Crystal record: Ti2MoGeSi5 (Cm)

Ti2MoGeSi5 was built from W3GeSi5 (Cm; itself made from WSi2 by substitution) by replacing 33.3% of the W by Mo in an ordered pattern, then replacing W by Ti.

How was it computed?
Structure relaxed by PBEsol in the program VASP. Relaxed separately: the machine-learned potential PET-OMat-S.

Computing times, on virtual CPUs of a shared server
Method | k-points | One run
PBEsol (VASP) | 11×11×4 | 3.1 min on 4 CPUs
PET-OMat-S | n/a | under 1 s on 1 CPU
One run is the wall time to compute the 9-atom cell from scratch, at fixed geometry with those k-points, plus any analysis of its bands, orbitals and charges, which differs between methods.

The density of states is a broadened average over interpolated bands, and can be 20% or more from the value at the Fermi level itself.

Where are the atoms?
The crystal is monoclinic (Cm). Its primitive cell in extended XYZ format, in Å:
9
Lattice="4.3686 -1.5724 0.032 4.3686 1.5724 0.032 -3.7367 0 9.1296" pbc="T T T"
Si 2.465 0 8.23
Si 3.759 0 5.042
Si 1.242 0 4.073
Si 5.016 0 2.045
Si 2.511 0 1.031
Ge -0.012 0 7.145
Mo 0.003 0 0.046
Ti -2.485 0 6.093
Ti 7.504 0 3.071

What does the calculation predict?
Property | PBEsol | PET-OMat-S
Formation energy (eV/atom) | −0.488 | −0.385
Volume per atom (Å³) | 13.98 | 14.36
Bulk modulus (GPa) | n/a | 141
Density of states at E_F (states/eV per atom) | 0.41 | n/a

It has no band gap in PBEsol.

What is known of its stability?
At 0 K, PET-OMat-S finds no imaginary vibration in a supercell of 36 atoms.